Monoclinic Au5BiO5 from first principles

Au5BiO5 was derived from Ag5BiO5 (C2/m) by replacing Ag by Au.

Method
Structure relaxed by r2SCAN in the program VASP. Relaxed separately: PBEsol (GPAW).

Computing times, on virtual CPUs of a shared Intel Xeon server
Method | k-points | One run
r2SCAN (VASP) | 8×8×5 | not given
r2SCAN (GPAW) | 8×8×5 | 14 min on 8 CPUs
PBEsol (GPAW) | 8×8×5 | 4.8 min on 8 CPUs
mBEEF (VASP) | 8×8×5 | not given
HSE06 (VASP) | 4×4×3 | not given
One run is the wall time to compute the 11-atom cell from scratch, at fixed geometry with those k-points, plus any analysis of its bands, orbitals and charges, which differs between methods.

The cell's proportions changed by 41% as it relaxed. A machine-learned potential finds that this structure, once disturbed, distorts and gains at least 107 meV per atom. The density of states is a broadened average over interpolated bands, and can be 20% or more from the value at the Fermi level itself.

Structure
The crystal is monoclinic (C2/m). Its primitive cell in POSCAR format:
Au5BiO5
1.0
5.6583 -0.099 0.7758
4.0186 3.9845 0.7758
-1.7589 -0.7062 7.2513
O Au Bi
5 5 1
Direct
0.5 0.5 0.5
0.1232 0.1232 0.2366
0.8768 0.8768 0.7634
0.1629 0.1629 0.719
0.8371 0.8371 0.281
0 0 0
0.3781 0.3781 0.1584
0.6219 0.6219 0.8416
0.3626 0.3626 0.7783
0.6374 0.6374 0.2217
0 0 0.5

Properties
Method | Formation energy (eV/atom) | Volume per atom (Å³) | Density of states within 0.4 eV of E_F (states/eV per atom)
r2SCAN | −0.045 | 15.71 | 0.33
PBEsol | 0.022 | 15.53 | 0.41

It has no band gap in r2SCAN, and the states at the Fermi level are mainly Au d and O p. In GPAW, r2SCAN gives a formation energy of 0.015 eV/atom. The machine-learned potential SevenNet-0 has no result, as it relaxes the crystal to another structure.